Relaxed structures: WSSe

Superlattices of WSSe and NbSSe were built with (100) interfaces. Each has n planes of W and then n of Nb, and n was varied. Indices refer to the conventional cell of the ordered crystal (Cm). On the hexagonal axes of the simpler crystal in which S and Se aren't told apart, (100) is of the type {0001}. Each stands free: its atoms and lattice relaxed, so the two kinds of layer share one in-plane lattice. The two pure crystals are given unstrained, in the same structure.

NbWS2Se2 (Pm), 2 + 2 superlattice, relaxed in PBE+D3(BJ) (VASP):
{"group": "Pm", "cell": {"a": 5.701, "b": 3.287, "c": 24.562, "beta": 93.72}, "sites": [["Nb", "1a", 0.5099, 0, 0.4997], ["Nb", "1a", 0.7404, 0, 0.2497], ["Nb", "1b", 0.2595, 0.5, 0.2501], ["Nb", "1b", 0.9899, 0.5, 0.4993], ["S", "1a", 0.3967, 0, 0.1849], ["S", "1a", 0.4342, 0, 0.3146], ["S", "1a", 0.897, 0, 0.6861], ["S", "1a", 0.9339, 0, 0.8117], ["S", "1b", 0.1477, 0.5, 0.9371], ["S", "1b", 0.185, 0.5, 0.0627], ["S", "1b", 0.6469, 0.5, 0.4346], ["S", "1b", 0.6844, 0.5, 0.5644], ["Se", "1a", 0.1487, 0, 0.4298], ["Se", "1a", 0.186, 0, 0.5688], ["Se", "1a", 0.6499, 0, 0.932], ["Se", "1a", 0.6856, 0, 0.0677], ["Se", "1b", 0.3985, 0.5, 0.6808], ["Se", "1b", 0.4346, 0.5, 0.8166], ["Se", "1b", 0.8988, 0.5, 0.1801], ["Se", "1b", 0.9364, 0.5, 0.3193], ["W", "1a", 0.0077, 0, 0.0002], ["W", "1a", 0.2418, 0, 0.7486], ["W", "1b", 0.4927, 0.5, 0.9997], ["W", "1b", 0.7566, 0.5, 0.749]]}

NbSSe (Cm), relaxed in PBE+D3(BJ) (VASP):
{"group": "Cm", "cell": {"a": 12.238, "b": 3.366, "c": 5.839, "beta": 99.31}, "sites": [["Nb", "2a", 0.4992, 0.5, 0.9847], ["Nb", "2a", 0.4994, 0, 0.5144], ["S", "2a", 0.1295, 0.5, 0.8795], ["S", "2a", 0.3683, 0, 0.7904], ["Se", "2a", 0.136, 0, 0.3775], ["Se", "2a", 0.3615, 0.5, 0.2847]]}
